Relaxed structures: HfZr2B6

In HfZr2B6, one Zr atom in 12 was replaced by Ti or Ta. All runs used one cell of 54 atoms, in which the atoms and the lattice relaxed.

HfZr2B6 (P6/mmm), relaxed in PBEsol:
{"group": "P6/mmm", "cell": {"a": 5.451, "c": 3.484}, "sites": [["B", "6k", 0, 0.3322, 0.5], ["Hf", "1a", 0, 0, 0], ["Zr", "2c", "1/3", "2/3", 0]]}

HfZr2B6 (P6/mmm), relaxed in r2SCAN+D3(BJ)-ATM:
{"group": "P6/mmm", "cell": {"a": 5.458, "c": 3.515}, "sites": [["B", "6k", 0, 0.332, 0.5], ["Hf", "1a", 0, 0, 0], ["Zr", "2c", "1/3", "2/3", 0]]}

HfZr2B6 (P6/mmm), relaxed in HSE06:
{"group": "P6/mmm", "cell": {"a": 5.461, "c": 3.505}, "sites": [["B", "6k", 0, 0.3324, 0.5], ["Hf", "1a", 0, 0, 0], ["Zr", "2c", "1/3", "2/3", 0]]}

Ti substituting for Zr in HfZr2B6 (P6/mmm), 1 in 12, relaxed in r2SCAN:
{"group": "R32", "cell": {"a": 9.452, "c": 21.068}, "sites": [["B", "18f", 0.1095, 0.8893, 0.4179], ["B", "18f", 0.1096, 0.8893, 0.5822], ["B", "18f", 0.11, 0.5557, 0.7501], ["B", "18f", 0.1101, 0.5557, 0.9165], ["B", "18f", 0.1105, 0.5559, 0.5831], ["B", "18f", 0.1105, 0.5559, 0.4168], ["Hf", "9d", 0, 0.6663, 0], ["Hf", "9e", 0, 0.6679, 0.5], ["Ti", "3b", 0, 0, 0.5], ["Zr", "3a", 0, 0, 0], ["Zr", "6c", 0, 0, 0.1666], ["Zr", "6c", 0, 0, 0.3333], ["Zr", "9d", 0, 0.3337, 0], ["Zr", "9e", 0, 0.3321, 0.5]]}

Ti substituting for Zr in HfZr2B6 (P6/mmm), 1 in 12, relaxed in PBEsol:
{"group": "R32", "cell": {"a": 9.419, "c": 20.825}, "sites": [["B", "18f", 0.1096, 0.8894, 0.4179], ["B", "18f", 0.1097, 0.8894, 0.5822], ["B", "18f", 0.1101, 0.5556, 0.7501], ["B", "18f", 0.1102, 0.5557, 0.9165], ["B", "18f", 0.1106, 0.5559, 0.5831], ["B", "18f", 0.1106, 0.5559, 0.4168], ["Hf", "9d", 0, 0.6663, 0], ["Hf", "9e", 0, 0.6678, 0.5], ["Ti", "3b", 0, 0, 0.5], ["Zr", "3a", 0, 0, 0], ["Zr", "6c", 0, 0, 0.1666], ["Zr", "6c", 0, 0, 0.3334], ["Zr", "9d", 0, 0.3337, 0], ["Zr", "9e", 0, 0.3323, 0.5]]}

Ti substituting for Zr in HfZr2B6 (P6/mmm), 1 in 12, relaxed in r2SCAN+D3(BJ)-ATM:
{"group": "R32", "cell": {"a": 9.431, "c": 21.003}, "sites": [["B", "18f", 0.1095, 0.8893, 0.4179], ["B", "18f", 0.1096, 0.8893, 0.5822], ["B", "18f", 0.11, 0.5557, 0.7501], ["B", "18f", 0.1101, 0.5557, 0.9165], ["B", "18f", 0.1105, 0.5559, 0.5831], ["B", "18f", 0.1105, 0.5559, 0.4168], ["Hf", "9d", 0, 0.6663, 0], ["Hf", "9e", 0, 0.6679, 0.5], ["Ti", "3b", 0, 0, 0.5], ["Zr", "3a", 0, 0, 0], ["Zr", "6c", 0, 0, 0.1666], ["Zr", "6c", 0, 0, 0.3333], ["Zr", "9d", 0, 0.3337, 0], ["Zr", "9e", 0, 0.3322, 0.5]]}

Ti substituting for Zr in HfZr2B6 (P6/mmm), 1 in 12, relaxed in HSE06:
{"group": "R32", "cell": {"a": 9.436, "c": 20.945}, "sites": [["B", "18f", 0.1096, 0.8896, 0.4179], ["B", "18f", 0.1097, 0.8896, 0.5822], ["B", "18f", 0.1102, 0.5555, 0.7501], ["B", "18f", 0.1102, 0.5556, 0.9165], ["B", "18f", 0.1106, 0.5558, 0.5831], ["B", "18f", 0.1107, 0.5558, 0.4168], ["Hf", "9d", 0, 0.6663, 0], ["Hf", "9e", 0, 0.6679, 0.5], ["Ti", "3b", 0, 0, 0.5], ["Zr", "3a", 0, 0, 0], ["Zr", "6c", 0, 0, 0.1666], ["Zr", "6c", 0, 0, 0.3334], ["Zr", "9d", 0, 0.3337, 0], ["Zr", "9e", 0, 0.3322, 0.5]]}

Ta substituting for Zr in HfZr2B6 (P6/mmm), 1 in 12, relaxed in r2SCAN:
{"group": "R32", "cell": {"a": 9.454, "c": 21.084}, "sites": [["B", "18f", 0.1099, 0.8889, 0.4175], ["B", "18f", 0.11, 0.8889, 0.5827], ["B", "18f", 0.1103, 0.5558, 0.7502], ["B", "18f", 0.1104, 0.5559, 0.9164], ["B", "18f", 0.1105, 0.5559, 0.5831], ["B", "18f", 0.1105, 0.5559, 0.4169], ["Hf", "9d", 0, 0.6664, 0], ["Hf", "9e", 0, 0.6676, 0.5], ["Ta", "3b", 0, 0, 0.5], ["Zr", "3a", 0, 0, 0], ["Zr", "6c", 0, 0, 0.1666], ["Zr", "6c", 0, 0, 0.3334], ["Zr", "9d", 0, 0.3337, 0], ["Zr", "9e", 0, 0.3325, 0.5]]}

Ta substituting for Zr in HfZr2B6 (P6/mmm), 1 in 12, relaxed in PBEsol:
{"group": "R32", "cell": {"a": 9.423, "c": 20.842}, "sites": [["B", "18f", 0.11, 0.889, 0.4174], ["B", "18f", 0.1101, 0.889, 0.5827], ["B", "18f", 0.1104, 0.5558, 0.7502], ["B", "18f", 0.1105, 0.5558, 0.9164], ["B", "18f", 0.1106, 0.5559, 0.5831], ["B", "18f", 0.1106, 0.5559, 0.4169], ["Hf", "9d", 0, 0.6664, 0], ["Hf", "9e", 0, 0.6674, 0.5], ["Ta", "3b", 0, 0, 0.5], ["Zr", "3a", 0, 0, 0], ["Zr", "6c", 0, 0, 0.1666], ["Zr", "6c", 0, 0, 0.3334], ["Zr", "9d", 0, 0.3337, 0], ["Zr", "9e", 0, 0.3326, 0.5]]}

Ta substituting for Zr in HfZr2B6 (P6/mmm), 1 in 12, relaxed in r2SCAN+D3(BJ)-ATM:
{"group": "R32", "cell": {"a": 9.433, "c": 21.02}, "sites": [["B", "18f", 0.1099, 0.8889, 0.4174], ["B", "18f", 0.11, 0.8889, 0.5827], ["B", "18f", 0.1103, 0.5558, 0.7502], ["B", "18f", 0.1104, 0.5559, 0.9164], ["B", "18f", 0.1105, 0.5559, 0.5831], ["B", "18f", 0.1105, 0.5559, 0.4169], ["Hf", "9d", 0, 0.6664, 0], ["Hf", "9e", 0, 0.6676, 0.5], ["Ta", "3b", 0, 0, 0.5], ["Zr", "3a", 0, 0, 0], ["Zr", "6c", 0, 0, 0.1666], ["Zr", "6c", 0, 0, 0.3334], ["Zr", "9d", 0, 0.3337, 0], ["Zr", "9e", 0, 0.3325, 0.5]]}

Ta substituting for Zr in HfZr2B6 (P6/mmm), 1 in 12, relaxed in HSE06:
{"group": "R32", "cell": {"a": 9.439, "c": 20.967}, "sites": [["B", "18f", 0.1101, 0.8891, 0.4174], ["B", "18f", 0.1101, 0.8891, 0.5828], ["B", "18f", 0.1105, 0.5557, 0.7502], ["B", "18f", 0.1105, 0.5557, 0.9164], ["B", "18f", 0.1106, 0.5558, 0.5831], ["B", "18f", 0.1107, 0.5558, 0.4169], ["Hf", "9d", 0, 0.6664, 0], ["Hf", "9e", 0, 0.6675, 0.5], ["Ta", "3b", 0, 0, 0.5], ["Zr", "3a", 0, 0, 0], ["Zr", "6c", 0, 0, 0.1666], ["Zr", "6c", 0, 0, 0.3334], ["Zr", "9d", 0, 0.3336, 0], ["Zr", "9e", 0, 0.3326, 0.5]]}
